Relaxed structures: Ga2AlAs3

The Al and Ga atoms of Ga2AlAs3 were arranged in different patterns on the sites that they share. All patterns used one cell of 12 atoms with 6 of these sites, and the atoms and the lattice relaxed.

Ga2AlAs3 (Cmc21), Cmc21 order with 33% unlike pairs, relaxed in HSE06 (VASP):
{"group": "Cmc2_1", "cell": {"a": 4.005, "b": 20.795, "c": 6.589}, "sites": [["Al", "4a", 0, 0.2775, 0.9997], ["As", "4a", 0, 0.0556, 0.8743], ["As", "4a", 0, 0.2776, 0.3736], ["As", "4a", 0, 0.3887, 0.8745], ["Ga", "4a", 0, 0.0555, 0.4998], ["Ga", "4a", 0, 0.389, 0.5001]]}

Ga2AlAs3 (Cmc21), Cmc21 order with 33% unlike pairs, relaxed in PBEsol (VASP):
{"group": "Cmc2_1", "cell": {"a": 4.0, "b": 20.749, "c": 6.58}, "sites": [["Al", "4a", 0, 0.2776, 0.5002], ["As", "4a", 0, 0.0556, 0.626], ["As", "4a", 0, 0.278, 0.126], ["As", "4a", 0, 0.3891, 0.6258], ["Ga", "4a", 0, 0.0554, 0.0002], ["Ga", "4a", 0, 0.3892, 0.9997]]}

Ga2AlAs3 (Cmc21), Cmc21 order with 33% unlike pairs, relaxed in r2SCAN (VASP):
{"group": "Cmc2_1", "cell": {"a": 4.001, "b": 20.755, "c": 6.588}, "sites": [["Al", "4a", 0, 0.2775, 0.5003], ["As", "4a", 0, 0.0556, 0.6259], ["As", "4a", 0, 0.2777, 0.1267], ["As", "4a", 0, 0.3888, 0.6256], ["Ga", "4a", 0, 0.0555, 0], ["Ga", "4a", 0, 0.3891, 0.9995]]}

Ga2AlAs3 (Cmc21), Cmc21 order with 56% unlike pairs, relaxed in HSE06 (VASP):
{"group": "Cmc2_1", "cell": {"a": 4.006, "b": 20.796, "c": 6.589}, "sites": [["Al", "4a", 0, 0.389, 0.4992], ["As", "4a", 0, 0.0557, 0.8745], ["As", "4a", 0, 0.2779, 0.3741], ["As", "4a", 0, 0.389, 0.8734], ["Ga", "4a", 0, 0.0556, 0.5002], ["Ga", "4a", 0, 0.2778, 0.9996]]}

Ga2AlAs3 (Cmc21), Cmc21 order with 56% unlike pairs, relaxed in PBEsol (VASP):
{"group": "Cmc2_1", "cell": {"a": 4.001, "b": 20.748, "c": 6.582}, "sites": [["Al", "4a", 0, 0.111, 0.5008], ["As", "4a", 0, 0.111, 0.1259], ["As", "4a", 0, 0.2225, 0.6265], ["As", "4a", 0, 0.4446, 0.126], ["Ga", "4a", 0, 0.2221, 0.0004], ["Ga", "4a", 0, 0.4443, 0.4996]]}

Ga2AlAs3 (Cmc21), Cmc21 order with 56% unlike pairs, relaxed in r2SCAN (VASP):
{"group": "Cmc2_1", "cell": {"a": 4.001, "b": 20.755, "c": 6.589}, "sites": [["Al", "4a", 0, 0.111, 0.5009], ["As", "4a", 0, 0.111, 0.1268], ["As", "4a", 0, 0.2222, 0.6263], ["As", "4a", 0, 0.4444, 0.1255], ["Ga", "4a", 0, 0.2221, 0.0003], ["Ga", "4a", 0, 0.4443, 0.4993]]}

Ga2AlAs3 (Cmc21), Cmc21 order with 44% unlike pairs, relaxed in HSE06 (VASP):
{"group": "Cmc2_1", "cell": {"a": 4.005, "b": 20.787, "c": 6.587}, "sites": [["Al", "4a", 0, 0.0556, 0.0009], ["As", "4a", 0, 0.0555, 0.6269], ["As", "4a", 0, 0.2777, 0.1255], ["As", "4a", 0, 0.3891, 0.6257], ["Ga", "4a", 0, 0.2778, 0.5], ["Ga", "4a", 0, 0.3888, 0.0001]]}

Ga2AlAs3 (Cmc21), Cmc21 order with 44% unlike pairs, relaxed in PBEsol (VASP):
{"group": "Cmc2_1", "cell": {"a": 4.002, "b": 20.743, "c": 6.581}, "sites": [["Al", "4a", 0, 0.4443, 0.9991], ["As", "4a", 0, 0.1112, 0.3737], ["As", "4a", 0, 0.2224, 0.8743], ["As", "4a", 0, 0.4441, 0.3736], ["Ga", "4a", 0, 0.1114, 0], ["Ga", "4a", 0, 0.2223, 0.5002]]}

Ga2AlAs3 (Cmc21), Cmc21 order with 44% unlike pairs, relaxed in r2SCAN (VASP):
{"group": "Cmc2_1", "cell": {"a": 4.002, "b": 20.75, "c": 6.589}, "sites": [["Al", "4a", 0, 0.4443, 0.999], ["As", "4a", 0, 0.111, 0.374], ["As", "4a", 0, 0.2223, 0.8744], ["As", "4a", 0, 0.4444, 0.3728], ["Ga", "4a", 0, 0.1112, 0.0002], ["Ga", "4a", 0, 0.2223, 0.5004]]}

Ga2AlAs3 (Cm), relaxed in HSE06 (VASP):
{"group": "Cm", "cell": {"a": 20.795, "b": 4.005, "c": 6.588, "beta": 90.0}, "sites": [["Al", "2a", 0.1109, 0.5, 0.9989], ["Al", "2a", 0.2775, 0, 0.9988], ["As", "2a", 0.0555, 0, 0.8745], ["As", "2a", 0.1108, 0.5, 0.3733], ["As", "2a", 0.2221, 0.5, 0.8744], ["As", "2a", 0.2775, 0, 0.3732], ["As", "2a", 0.3886, 0, 0.8744], ["As", "2a", 0.4442, 0.5, 0.3743], ["Ga", "2a", 0.0554, 0, 0.5003], ["Ga", "2a", 0.222, 0.5, 0.5], ["Ga", "2a", 0.3887, 0, 0.5001], ["Ga", "2a", 0.4443, 0.5, 0.9996]]}

Ga2AlAs3 (Cm), relaxed in r2SCAN (VASP):
{"group": "Cm", "cell": {"a": 20.757, "b": 4.001, "c": 6.588, "beta": 90.01}, "sites": [["Al", "2a", 0.1108, 0.5, 0.9988], ["Al", "2a", 0.2775, 0, 0.9986], ["As", "2a", 0.0555, 0, 0.8743], ["As", "2a", 0.1108, 0.5, 0.3731], ["As", "2a", 0.2221, 0.5, 0.8741], ["As", "2a", 0.2775, 0, 0.373], ["As", "2a", 0.3887, 0, 0.8742], ["As", "2a", 0.4442, 0.5, 0.3741], ["Ga", "2a", 0.0554, 0, 0.5007], ["Ga", "2a", 0.222, 0.5, 0.5004], ["Ga", "2a", 0.3887, 0, 0.5005], ["Ga", "2a", 0.4443, 0.5, 0.9999]]}
